Relaxed structures: In3AlGa2P6

One point defect at a time was put into In3AlGa2P6: In-on-P antisite (next to 1 Al and 3 In); P-on-Ga antisite; In interstitial. The perfect cell has 36 atoms. Its lattice was held, and the atoms relaxed.

In3AlGa2P6 (P31m), relaxed in r2SCAN:
{"group": "P31m", "cell": {"a": 6.936, "c": 6.621}, "sites": [["Al", "1a", 0, 0, 0.0028], ["Ga", "2b", "1/3", "2/3", 0.0031], ["In", "3c", 0, 0.3334, 0.5053], ["P", "1a", 0, 0, 0.3596], ["P", "2b", "1/3", "2/3", 0.3602], ["P", "3c", 0, 0.3335, 0.8917]]}

A neutral In-on-P antisite (next to 1 Al and 3 In) in In3AlGa2P6 (P31m), 36-atom cell, spin-polarized, relaxed in r2SCAN:
{"group": "R3m", "cell": {"a": 12.014, "c": 19.863}, "sites": [["Al", "3a", 0, 0, 0.1113], ["Al", "3a", 0, 0, 0.428], ["Al", "3a", 0, 0, 0.782], ["Ga", "18c", 0.0039, 0.3346, 0.1126], ["In", "3a", 0, 0, 0.554], ["In", "9b", 0.22, 0.44, 0.289], ["In", "9b", 0.2204, 0.4408, 0.9415], ["In", "9b", 0.2213, 0.4426, 0.6135], ["P", "3a", 0, 0, 0.23], ["P", "3a", 0, 0, 0.9006], ["P", "9b", 0.22, 0.4401, 0.0689], ["P", "9b", 0.221, 0.4419, 0.4149], ["P", "9b", 0.2215, 0.443, 0.7424], ["P", "18c", 0.0052, 0.3375, 0.2313]]}

A neutral In-on-P antisite (next to 1 Al and 3 In) in In3AlGa2P6 (P31m), 36-atom cell, spin-polarized, relaxed in PBEsol:
{"group": "R3m", "cell": {"a": 11.972, "c": 19.775}, "sites": [["Al", "3a", 0, 0, 0.1155], ["Al", "3a", 0, 0, 0.4445], ["Al", "3a", 0, 0, 0.759], ["Ga", "18c", 0.0041, 0.3348, 0.4459], ["In", "3a", 0, 0, 0.8855], ["In", "9b", 0.22, 0.44, 0.2743], ["In", "9b", 0.221, 0.442, 0.6229], ["In", "9b", 0.2211, 0.4423, 0.947], ["P", "3a", 0, 0, 0.2346], ["P", "3a", 0, 0, 0.5638], ["P", "9b", 0.2197, 0.4394, 0.4017], ["P", "9b", 0.2209, 0.4418, 0.7488], ["P", "9b", 0.2213, 0.4425, 0.076], ["P", "18c", 0.0064, 0.3386, 0.5648]]}

A neutral P-on-Ga antisite in In3AlGa2P6 (P31m), 36-atom cell, relaxed in r2SCAN:
{"group": "R3", "cell": {"a": 12.014, "c": 19.863}, "sites": [["Al", "9b", 0.0003, 0.6644, 0.1123], ["Ga", "3a", 0, 0, 0.4444], ["Ga", "3a", 0, 0, 0.7813], ["Ga", "9b", 0, 0.3372, 0.1124], ["In", "9b", 0.221, 0.1107, 0.6137], ["In", "9b", 0.2216, 0.4432, 0.6155], ["In", "9b", 0.222, 0.4445, 0.9434], ["P", "3a", 0, 0, 0.1079], ["P", "3a", 0, 0, 0.2232], ["P", "3a", 0, 0, 0.5638], ["P", "3a", 0, 0, 0.9011], ["P", "9b", 0.0007, 0.6683, 0.5646], ["P", "9b", 0.0008, 0.3321, 0.5648], ["P", "9b", 0.216, 0.433, 0.744], ["P", "9b", 0.2212, 0.1114, 0.7422], ["P", "9b", 0.2214, 0.1104, 0.4065]]}

A neutral P-on-Ga antisite in In3AlGa2P6 (P31m), 36-atom cell, relaxed in PBEsol:
{"group": "R3", "cell": {"a": 11.972, "c": 19.775}, "sites": [["Al", "9b", 0.0007, 0.6648, 0.1121], ["Ga", "3a", 0, 0, 0.4441], ["Ga", "3a", 0, 0, 0.7813], ["Ga", "9b", 0.0003, 0.3375, 0.1123], ["In", "9b", 0.2209, 0.1107, 0.6138], ["In", "9b", 0.2216, 0.4434, 0.6159], ["In", "9b", 0.2217, 0.1105, 0.2764], ["P", "3a", 0, 0, 0.107], ["P", "3a", 0, 0, 0.2226], ["P", "3a", 0, 0, 0.5637], ["P", "3a", 0, 0, 0.9013], ["P", "9b", 0.0008, 0.6657, 0.2315], ["P", "9b", 0.001, 0.332, 0.565], ["P", "9b", 0.2167, 0.4353, 0.7446], ["P", "9b", 0.2209, 0.1112, 0.7422], ["P", "9b", 0.221, 0.1099, 0.4062]]}

A neutral In interstitial in In3AlGa2P6 (P31m), 36-atom cell, relaxed in r2SCAN:
37
Lattice="-6.0069 -3.4681 6.621 -6.0069 3.4681 -6.621 0 -6.9361 -6.621" pbc="T T T"
In -6.006 -3.467 -9.857
P -6.056 -3.496 -7.335
Al -10.079 -5.819 -6.653
Ga -6.087 -5.813 -6.662
Ga -2.076 -5.594 -6.713
Ga -8.078 -2.365 -6.662
Ga -5.883 0.999 -6.713
Al -4.067 -2.348 -6.622
P -10.067 -5.812 -4.302
P -6.065 -5.803 -4.299
P -8.058 -2.351 -4.299
P -4.064 -2.346 -4.269
P -2.063 -5.762 -4.245
P -6.022 1.095 -4.245
In -8.063 -6.947 -3.343
In -10.047 -3.509 -3.343
In -6.072 -3.505 -3.323
In -2.059 -3.447 -3.259
In -4.015 -0.06 -3.259
In -4.119 -6.945 -3.249
In -8.074 -0.095 -3.249
P -8.067 -6.831 -0.799
P -9.95 -3.571 -0.799
P -6.106 -3.525 -0.777
P -4.077 -6.982 -0.72
P -2.065 -3.531 -0.726
P -8.085 -0.04 -0.72
P -4.091 -0.023 -0.726
Ga -6.053 -5.797 0.002
Al -4.171 -2.408 -0.046
Ga -8.047 -2.344 0.002
In -2.015 -1.163 1.098
P -6.058 -5.816 2.364
P -4.115 -2.376 2.374
P -8.066 -2.338 2.364
In -6.112 -3.529 3.368
P -6.053 -3.495 5.899

A neutral In interstitial in In3AlGa2P6 (P31m), 36-atom cell, relaxed in PBEsol:
37
Lattice="-5.9859 -3.456 6.5916 -5.9859 3.456 -6.5916 0 -6.9119 -6.5916" pbc="T T T"
In -5.988 -3.457 -9.818
P -6.039 -3.487 -7.303
Ga -2.065 -5.57 -6.68
Ga -5.857 0.996 -6.68
Al -10.044 -5.799 -6.635
Ga -6.061 -5.793 -6.642
Ga -8.048 -2.352 -6.642
Al -4.056 -2.342 -6.596
P -10.033 -5.793 -4.286
P -6.043 -5.785 -4.286
P -8.031 -2.341 -4.286
P -2.055 -5.732 -4.222
P -4.052 -2.34 -4.245
P -5.992 1.086 -4.222
In -8.034 -6.92 -3.332
In -10.01 -3.498 -3.332
In -6.057 -3.497 -3.314
In -4.103 -6.92 -3.239
In -2.052 -3.426 -3.232
In -8.044 -0.093 -3.239
In -3.993 -0.064 -3.232
P -8.035 -6.802 -0.8
P -9.908 -3.557 -0.8
P -6.1 -3.522 -0.782
P -4.061 -6.952 -0.719
P -2.052 -3.506 -0.709
P -8.051 -0.041 -0.719
P -4.062 -0.024 -0.709
Al -4.168 -2.407 -0.055
Ga -6.029 -5.779 -0.001
Ga -8.02 -2.332 -0.001
In -2.016 -1.164 1.111
P -6.036 -5.797 2.354
P -4.106 -2.371 2.366
P -8.038 -2.329 2.354
In -6.097 -3.52 3.363
P -6.045 -3.49 5.884
